Relaxed structures: W3MoS8

In W3MoS8, one S atom in 16 (site 1 of 4) was replaced by P, Br or Sb. All runs used one cell of 24 atoms, in which the atoms and the lattice relaxed.

P substituting for S (site 1 of 4) in W3MoS8 (Pmm2), 1 in 16, relaxed in PBE+D3(BJ) (GPAW):
24
Lattice="-6.3274 0 0 3.1637 -0.0013 5.48 0 11.9213 -0.003" pbc="T T T"
S -4.746 1.535 0.912
S -1.582 1.541 0.915
W -4.746 5.991 0.914
W -1.582 5.987 0.909
S -4.746 10.332 0.907
S -1.582 10.329 0.896
S -3.176 4.419 1.82
S 0.012 4.419 1.82
S -3.16 7.544 1.829
S -0.003 7.544 1.829
Mo -3.162 11.89 1.817
Mo -0.001 11.89 1.817
S -3.16 1.54 3.65
S -0.003 1.54 3.65
W -3.168 5.986 3.656
W 0.005 5.986 3.656
S -3.173 10.33 3.654
S 0.01 10.33 3.654
S -1.582 4.419 4.58
S 1.582 4.414 4.567
S -1.582 7.543 4.563
P 1.582 7.578 4.568
W -1.582 11.891 4.566
W 1.582 11.902 4.567

Br substituting for S (site 1 of 4) in W3MoS8 (Pmm2), 1 in 16, relaxed in PBE+D3(BJ) (GPAW):
24
Lattice="-6.3092 0 0 3.1546 0.0006 5.4636 0 12.21 0.0013" pbc="T T T"
S -4.732 1.593 0.909
S -1.577 1.589 0.907
W -4.732 6.062 0.912
W -1.577 6.059 0.932
S -4.732 10.648 0.91
S -1.577 10.655 0.916
Mo -3.157 0.018 1.813
Mo 0.002 0.018 1.813
S -3.143 4.478 1.828
S -0.011 4.478 1.828
S -3.159 7.644 1.82
S 0.005 7.644 1.82
S -3.156 1.587 3.643
S 0.002 1.587 3.643
W -3.137 6.057 3.634
W -0.017 6.057 3.634
S -3.15 10.659 3.64
S -0.005 10.659 3.64
S -1.577 4.477 4.542
W -1.577 0.019 4.561
W 1.577 0.015 4.558
S 1.577 4.514 4.555
S -1.577 7.645 4.558
Br 1.577 7.943 4.559

Sb substituting for S (site 1 of 4) in W3MoS8 (Pmm2), 1 in 16, spin-polarized, relaxed in PBE+D3(BJ) (GPAW):
24
Lattice="-6.3254 0 0 3.1627 -0.0033 5.4781 0 12.3219 -0.0075" pbc="T T T"
S -4.744 1.623 0.909
S -1.581 1.621 0.907
W -4.744 6.07 0.914
W -1.581 6.056 0.913
S -4.744 10.8 0.9
S -1.581 10.811 0.909
Mo -3.165 0.057 1.815
Mo 0.002 0.057 1.815
S -3.168 4.492 1.823
S 0.005 4.492 1.823
S -3.166 7.634 1.825
S 0.004 7.634 1.825
S -3.156 10.81 3.634
S -0.007 10.81 3.634
S -3.165 1.618 3.65
S 0.002 1.618 3.65
W -3.164 6.054 3.653
W 0.001 6.054 3.653
W 1.581 0.047 4.566
W -1.581 0.054 4.569
S -1.581 4.491 4.571
S 1.581 4.51 4.565
S -1.581 7.633 4.571
Sb 1.581 8.134 4.568
